Relaxed structures: BiSbTe3

The amount of Pb in BiSbTe3 was varied, by putting it in place of one Bi atom in cells of 40 and 20 atoms. In each cell the atoms and the lattice relaxed.

Pb substituting for Bi in BiSbTe3 (P2/m), 12.5% Pb, relaxed in PBE+D3(BJ) (VASP):
40
Lattice="5.023 0 10.1006 -7.5247 8.5943 -0.0053 -7.5247 -8.5943 -0.0053" pbc="T T T"
Te -7.518 -4.291 0.002
Te -11.283 -2.16 0
Te -3.759 -2.137 0.006
Te -7.538 -0.014 0.023
Te -11.294 2.149 -0.006
Te -3.733 2.149 0.017
Te -7.538 4.311 0.023
Te -7.518 8.588 0.002
Sb -5.029 -4.296 1.971
Bi -1.273 -2.159 2.027
Bi -8.798 -2.138 2.022
Sb -12.553 -0.001 1.965
Sb -5.021 0.006 1.961
Bi -8.803 2.149 2.022
Bi -1.298 2.149 2.021
Sb -5.021 4.291 1.961
Te -6.213 -6.446 3.679
Te -6.216 -2.137 3.684
Te -6.244 2.149 3.679
Te -6.216 6.435 3.684
Te -2.608 -4.296 3.768
Te -10.133 -0.001 3.763
Te -2.618 0.006 3.772
Te -2.618 4.291 3.772
Te -7.382 -4.258 6.298
Te -7.429 0.005 6.341
Te 0.142 -0.039 6.303
Te -7.429 4.293 6.341
Te -3.804 -6.446 6.405
Te -3.789 -2.137 6.41
Te -3.853 2.149 6.389
Te -3.789 6.434 6.41
Sb -5.025 -4.289 8.106
Bi -8.732 -2.165 8.056
Bi -1.207 -2.132 8.062
Sb -5.002 0.021 8.109
Sb 2.5 -0.008 8.111
Bi -8.761 2.149 8.08
Pb -1.217 2.149 8.052
Sb -5.002 4.276 8.109

Pb substituting for Bi in BiSbTe3 (P2/m), 25% Pb, relaxed in PBE+D3(BJ) (VASP):
20
Lattice="0 -8.5743 0 7.4771 -4.2871 0.0075 -2.483 4.2871 10.0869" pbc="T T T"
Te 3.76 -10.718 0.037
Te -0.007 -8.559 0.031
Te -0.007 -4.302 0.031
Bi 6.217 -10.718 2.012
Sb 2.494 -8.576 1.995
Sb 2.494 -4.285 1.995
Bi 6.21 -6.431 2.059
Te 1.307 -6.431 3.724
Te 1.296 -2.144 3.721
Te 4.895 -8.576 3.813
Te 4.895 -4.286 3.813
Te 0.111 -4.265 6.275
Te 0.111 -0.022 6.275
Te 3.698 -6.431 6.371
Te 3.669 -2.144 6.369
Bi -1.206 -2.144 8.033
Sb 2.485 -4.277 8.077
Sb 2.485 -0.011 8.077
Pb -1.217 2.144 8.053
Te 1.256 -2.144 10.088
